Relaxed structures: SnO2

In SnO2, one Sn atom in 8 was replaced by W or Ir. All runs used one cell of 24 atoms, in which the atoms and the lattice relaxed.

SnO2 (Pa-3), relaxed in vdW-DF2 (VASP):
{"group": "Pa-3", "cell": {"a": 5.267}, "sites": [["O", "8c", 0.1596, 0.1596, 0.1596], ["Sn", "4b", 0, 0, 0.5]]}

SnO2 (Pa-3), relaxed in optB88-vdW (SIESTA):
{"group": "Pa-3", "cell": {"a": 5.22}, "sites": [["O", "8c", 0.1604, 0.1604, 0.1604], ["Sn", "4b", 0, 0, 0.5]]}

W substituting for Sn in SnO2 (Pa-3), 1 in 8, spin-polarized, relaxed in r2SCAN (VASP):
{"group": "R-3", "cell": {"a": 7.212, "c": 17.868}, "sites": [["O", "6c", 0, 0, 0.1728], ["O", "6c", 0, 0, 0.3293], ["O", "18f", 0.0437, 0.2633, 0.9448], ["O", "18f", 0.0508, 0.2749, 0.4432], ["Sn", "3b", 0, 0, 0.5], ["Sn", "9d", 0, 0.5, 0.5], ["Sn", "9e", 0, 0.5, 0], ["W", "3a", 0, 0, 0]]}

W substituting for Sn in SnO2 (Pa-3), 1 in 8, spin-polarized, relaxed in PBEsol (VASP):
{"group": "R-3", "cell": {"a": 7.213, "c": 17.971}, "sites": [["O", "6c", 0, 0, 0.1737], ["O", "6c", 0, 0, 0.3292], ["O", "18f", 0.0427, 0.7836, 0.9448], ["O", "18f", 0.0533, 0.7776, 0.4433], ["Sn", "3b", 0, 0, 0.5], ["Sn", "9d", 0, 0.5, 0.5], ["Sn", "9e", 0, 0.5, 0], ["W", "3a", 0, 0, 0]]}

W substituting for Sn in SnO2 (Pa-3), 1 in 8, spin-polarized, relaxed in vdW-DF2 (VASP):
{"group": "R-3", "cell": {"a": 7.423, "c": 18.63}, "sites": [["O", "6c", 0, 0, 0.1746], ["O", "6c", 0, 0, 0.3281], ["O", "18f", 0.039, 0.7864, 0.9449], ["O", "18f", 0.0543, 0.7787, 0.443], ["Sn", "3b", 0, 0, 0.5], ["Sn", "9d", 0, 0.5, 0.5], ["Sn", "9e", 0, 0.5, 0], ["W", "3a", 0, 0, 0]]}

W substituting for Sn in SnO2 (Pa-3), 1 in 8, spin-polarized, relaxed in HSE06 (VASP):
{"group": "R-3", "cell": {"a": 7.187, "c": 17.762}, "sites": [["O", "6c", 0, 0, 0.1725], ["O", "6c", 0, 0, 0.3296], ["O", "18f", 0.0443, 0.2653, 0.9446], ["O", "18f", 0.0502, 0.2747, 0.4432], ["Sn", "3b", 0, 0, 0.5], ["Sn", "9d", 0, 0.5, 0.5], ["Sn", "9e", 0, 0.5, 0], ["W", "3a", 0, 0, 0]]}

W substituting for Sn in SnO2 (Pa-3), 1 in 8, spin-polarized, relaxed in optB88-vdW (SIESTA):
{"group": "R-3", "cell": {"a": 7.342, "c": 18.458}, "sites": [["O", "6c", 0, 0, 0.1763], ["O", "6c", 0, 0, 0.3287], ["O", "18f", 0.0381, 0.25, 0.9447], ["O", "18f", 0.0565, 0.2768, 0.4434], ["Sn", "3b", 0, 0, 0.5], ["Sn", "9d", 0, 0.5, 0.5], ["Sn", "9e", 0, 0.5, 0], ["W", "3a", 0, 0, 0]]}

Ir substituting for Sn in SnO2 (Pa-3), 1 in 8, spin-polarized, relaxed in r2SCAN (VASP):
{"group": "R-3", "cell": {"a": 7.174, "c": 17.752}, "sites": [["Ir", "3a", 0, 0, 0], ["O", "6c", 0, 0, 0.1741], ["O", "6c", 0, 0, 0.3303], ["O", "18f", 0.0456, 0.2672, 0.9446], ["O", "18f", 0.0504, 0.2743, 0.4434], ["Sn", "3b", 0, 0, 0.5], ["Sn", "9d", 0, 0.5, 0.5], ["Sn", "9e", 0, 0.5, 0]]}

Ir substituting for Sn in SnO2 (Pa-3), 1 in 8, spin-polarized, relaxed in PBEsol (VASP):
{"group": "R-3", "cell": {"a": 7.177, "c": 17.804}, "sites": [["Ir", "3a", 0, 0, 0], ["O", "6c", 0, 0, 0.1746], ["O", "6c", 0, 0, 0.3304], ["O", "18f", 0.0461, 0.2651, 0.9451], ["O", "18f", 0.0526, 0.2751, 0.4435], ["Sn", "3b", 0, 0, 0.5], ["Sn", "9d", 0, 0.5, 0.5], ["Sn", "9e", 0, 0.5, 0]]}

Ir substituting for Sn in SnO2 (Pa-3), 1 in 8, spin-polarized, relaxed in vdW-DF2 (VASP):
{"group": "R-3", "cell": {"a": 7.39, "c": 18.324}, "sites": [["Ir", "3a", 0, 0, 0], ["O", "6c", 0, 0, 0.1747], ["O", "6c", 0, 0, 0.3299], ["O", "18f", 0.0445, 0.2657, 0.9446], ["O", "18f", 0.0499, 0.2739, 0.4433], ["Sn", "3b", 0, 0, 0.5], ["Sn", "9d", 0, 0.5, 0.5], ["Sn", "9e", 0, 0.5, 0]]}

Ir substituting for Sn in SnO2 (Pa-3), 1 in 8, spin-polarized, relaxed in HSE06 (VASP):
{"group": "R-3", "cell": {"a": 7.147, "c": 17.682}, "sites": [["Ir", "3a", 0, 0, 0], ["O", "6c", 0, 0, 0.174], ["O", "6c", 0, 0, 0.3304], ["O", "18f", 0.0453, 0.7787, 0.9446], ["O", "18f", 0.0512, 0.7765, 0.4434], ["Sn", "3b", 0, 0, 0.5], ["Sn", "9d", 0, 0.5, 0.5], ["Sn", "9e", 0, 0.5, 0]]}

Ir substituting for Sn in SnO2 (Pa-3), 1 in 8, spin-polarized, relaxed in optB88-vdW (SIESTA):
{"group": "R-3", "cell": {"a": 7.306, "c": 18.16}, "sites": [["Ir", "3a", 0, 0, 0], ["O", "6c", 0, 0, 0.176], ["O", "6c", 0, 0, 0.3302], ["O", "18f", 0.0446, 0.2617, 0.9452], ["O", "18f", 0.0538, 0.2755, 0.4436], ["Sn", "3b", 0, 0, 0.5], ["Sn", "9d", 0, 0.5, 0.5], ["Sn", "9e", 0, 0.5, 0]]}
